Relaxed structures: NbCoSi

In NbCoSi, every Co atom was replaced by Ru or Pt. Each began in the structure of NbCoSi, and the atoms and the lattice relaxed within its symmetry.

NbCoSi (P4/nmm), relaxed in LDA (VASP):
{"group": "P4/nmm", "origin": 2, "cell": {"a": 3.563, "c": 6.13}, "sites": [["Co", "2a", 0.25, 0.75, 0], ["Nb", "2c", 0.25, 0.25, 0.66], ["Si", "2c", 0.25, 0.25, 0.2293]]}

NbCoSi (P4/nmm), relaxed in rMS-RPBEl (VASP):
{"group": "P4/nmm", "origin": 2, "cell": {"a": 3.597, "c": 6.195}, "sites": [["Co", "2a", 0.25, 0.75, 0], ["Nb", "2c", 0.25, 0.25, 0.6591], ["Si", "2c", 0.25, 0.25, 0.2279]]}

NbCoSi (P4/nmm), relaxed in TPSS (VASP):
{"group": "P4/nmm", "origin": 2, "cell": {"a": 3.591, "c": 6.203}, "sites": [["Co", "2a", 0.25, 0.75, 0], ["Nb", "2c", 0.25, 0.25, 0.659], ["Si", "2c", 0.25, 0.25, 0.229]]}

NbCoSi (P4/nmm), relaxed in HSE06 (our DFT code):
{"group": "P4/nmm", "origin": 2, "cell": {"a": 3.582, "c": 6.16}, "sites": [["Co", "2a", 0.25, 0.75, 0], ["Nb", "2c", 0.25, 0.25, 0.6587], ["Si", "2c", 0.25, 0.25, 0.225]]}

NbRuSi (P4/nmm), relaxed in PBEsol (our DFT code):
{"group": "P4/nmm", "origin": 2, "cell": {"a": 3.76, "c": 6.349}, "sites": [["Nb", "2c", 0.25, 0.25, 0.67], ["Ru", "2a", 0.25, 0.75, 0], ["Si", "2c", 0.25, 0.25, 0.2514]]}

NbRuSi (P4/nmm), relaxed in LDA (VASP):
{"group": "P4/nmm", "origin": 2, "cell": {"a": 3.743, "c": 6.317}, "sites": [["Nb", "2c", 0.25, 0.25, 0.6704], ["Ru", "2a", 0.25, 0.75, 0], ["Si", "2c", 0.25, 0.25, 0.2525]]}

NbRuSi (P4/nmm), relaxed in rMS-RPBEl (VASP):
{"group": "P4/nmm", "origin": 2, "cell": {"a": 3.787, "c": 6.352}, "sites": [["Nb", "2c", 0.25, 0.25, 0.6707], ["Ru", "2a", 0.25, 0.75, 0], ["Si", "2c", 0.25, 0.25, 0.2492]]}

NbRuSi (P4/nmm), relaxed in TPSS (VASP):
{"group": "P4/nmm", "origin": 2, "cell": {"a": 3.773, "c": 6.39}, "sites": [["Nb", "2c", 0.25, 0.25, 0.669], ["Ru", "2a", 0.25, 0.75, 0], ["Si", "2c", 0.25, 0.25, 0.2515]]}

NbRuSi (P4/nmm), relaxed in HSE06 (our DFT code):
{"group": "P4/nmm", "origin": 2, "cell": {"a": 3.81, "c": 6.238}, "sites": [["Nb", "2c", 0.25, 0.25, 0.6755], ["Ru", "2a", 0.25, 0.75, 0], ["Si", "2c", 0.25, 0.25, 0.2457]]}

NbPtSi (P4/nmm), relaxed in PBEsol (our DFT code):
{"group": "P4/nmm", "origin": 2, "cell": {"a": 3.734, "c": 6.583}, "sites": [["Nb", "2c", 0.25, 0.25, 0.6359], ["Pt", "2a", 0.25, 0.75, 0], ["Si", "2c", 0.25, 0.25, 0.2509]]}

NbPtSi (P4/nmm), relaxed in LDA (VASP):
{"group": "P4/nmm", "origin": 2, "cell": {"a": 3.721, "c": 6.551}, "sites": [["Nb", "2c", 0.25, 0.25, 0.6365], ["Pt", "2a", 0.25, 0.75, 0], ["Si", "2c", 0.25, 0.25, 0.2518]]}

NbPtSi (P4/nmm), relaxed in rMS-RPBEl (VASP):
{"group": "P4/nmm", "origin": 2, "cell": {"a": 3.741, "c": 6.606}, "sites": [["Nb", "2c", 0.25, 0.25, 0.6353], ["Pt", "2a", 0.25, 0.75, 0], ["Si", "2c", 0.25, 0.25, 0.2495]]}

NbPtSi (P4/nmm), relaxed in TPSS (VASP):
{"group": "P4/nmm", "origin": 2, "cell": {"a": 3.749, "c": 6.619}, "sites": [["Nb", "2c", 0.25, 0.25, 0.6363], ["Pt", "2a", 0.25, 0.75, 0], ["Si", "2c", 0.25, 0.25, 0.2514]]}

NbPtSi (P4/nmm), relaxed in HSE06 (our DFT code):
{"group": "P4/nmm", "origin": 2, "cell": {"a": 3.729, "c": 6.615}, "sites": [["Nb", "2c", 0.25, 0.25, 0.6334], ["Pt", "2a", 0.25, 0.75, 0], ["Si", "2c", 0.25, 0.25, 0.2495]]}

NbRuSi (P4/nmm), held on the lattice of NbCoSi, relaxed in r2SCAN (our DFT code):
{"group": "P4/nmm", "origin": 2, "cell": {"a": 3.596, "c": 6.198}, "sites": [["Nb", "2c", 0.25, 0.25, 0.662], ["Ru", "2a", 0.25, 0.75, 0], ["Si", "2c", 0.25, 0.25, 0.256]]}

NbRuSi (P4/nmm), held on the lattice of NbCoSi, relaxed in PBEsol (our DFT code):
{"group": "P4/nmm", "origin": 2, "cell": {"a": 3.582, "c": 6.173}, "sites": [["Nb", "2c", 0.25, 0.25, 0.6623], ["Ru", "2a", 0.25, 0.75, 0], ["Si", "2c", 0.25, 0.25, 0.2577]]}

NbRuSi (P4/nmm), held on the lattice of NbCoSi, relaxed in LDA (VASP):
{"group": "P4/nmm", "origin": 2, "cell": {"a": 3.563, "c": 6.129}, "sites": [["Nb", "2c", 0.25, 0.25, 0.6625], ["Ru", "2a", 0.25, 0.75, 0], ["Si", "2c", 0.25, 0.25, 0.2587]]}

NbRuSi (P4/nmm), held on the lattice of NbCoSi, relaxed in rMS-RPBEl (VASP):
{"group": "P4/nmm", "origin": 2, "cell": {"a": 3.597, "c": 6.194}, "sites": [["Nb", "2c", 0.25, 0.25, 0.6623], ["Ru", "2a", 0.25, 0.75, 0], ["Si", "2c", 0.25, 0.25, 0.2561]]}

NbRuSi (P4/nmm), held on the lattice of NbCoSi, relaxed in TPSS (VASP):
{"group": "P4/nmm", "origin": 2, "cell": {"a": 3.591, "c": 6.203}, "sites": [["Nb", "2c", 0.25, 0.25, 0.6613], ["Ru", "2a", 0.25, 0.75, 0], ["Si", "2c", 0.25, 0.25, 0.2578]]}

NbRuSi (P4/nmm), held on the lattice of NbCoSi, relaxed in HSE06 (our DFT code):
{"group": "P4/nmm", "origin": 2, "cell": {"a": 3.582, "c": 6.159}, "sites": [["Nb", "2c", 0.25, 0.25, 0.6631], ["Ru", "2a", 0.25, 0.75, 0], ["Si", "2c", 0.25, 0.25, 0.2545]]}
